Computed properties of In2Ga2As2PSb (Cmm2)

This crystal was derived from In2Ga2P3Sb (Cmm2; itself made from InP by substitution) by replacing 66.7% of the P by As in an ordered pattern.

r2SCAN: meta-GGA DFT (our DFT code), gave the structure
HSE06: hybrid DFT (VASP), relaxed for itself
PBEsol: plane-wave DFT (our DFT code), relaxed for itself

Computing times, on virtual CPUs of a shared Intel Xeon server
Method | k-points | One run
r2SCAN (our DFT code) | 5×5×5 | 3.2 min on 2 CPUs
PBEsol (our DFT code) | 5×5×5 | 2.3 min on 2 CPUs
r2SCAN+rVV10 (VASP) | 5×5×5 | not given
HSE06 (VASP) | 3×3×3 | not given
One run is the wall time to compute the 8-atom cell from scratch, at fixed geometry with those k-points, plus any analysis of its bands, orbitals and charges, which differs between methods. Semilocal runs correct the energies, forces and stresses of HSE06 (VASP) for a coarse k-mesh, and a single run's time leaves them out.

Spin-orbit coupling is left out of the properties listed below, though the crystal holds Sb. The formation energy's elemental references include orthorhombic P. The HSE06 k-mesh is coarse, which can put its gap about 0.1 eV off.

The crystal is orthorhombic (Cmm2). Its primitive cell in extended XYZ format, in Å:
8
Lattice="4.1964 -4.2004 0 4.1964 4.2004 0 0 0 5.9826" pbc="T T T"
As 2.098 -2.1 1.38
As 2.098 2.1 1.38
P 4.196 0 4.617
Ga 4.196 -1.991 0.018
Ga 4.196 1.991 0.018
In 6.193 0 2.966
In 2.2 0 2.966
Sb 0 0 4.601

In has 2 As at 2.63, 1 P at 2.59 and 1 Sb at 2.74 Å; Ga has 2 As at 2.50, 1 P at 2.42 and 1 Sb at 2.62 Å.

At 0 K, r2SCAN finds no imaginary vibration at the zone centre.

Band gap (eV): r2SCAN gives 0.19, HSE06 gives 0.51, PBEsol gives 0.00
Formation energy (eV/atom): r2SCAN gives −0.326, HSE06 gives −0.317, PBEsol gives −0.178
Volume per atom (Å³): r2SCAN gives 26.36, HSE06 gives 26.39, PBEsol gives 26.10
Harmonic-mean electron mass (m_e): HSE06 gives 0.044
Harmonic-mean hole mass (m_e): HSE06 gives 0.10

The r2SCAN gap is so narrow that the bands may be crossed or inverted. The tight-binding model GFN1-xTB has no result, as it failed a test of convergence.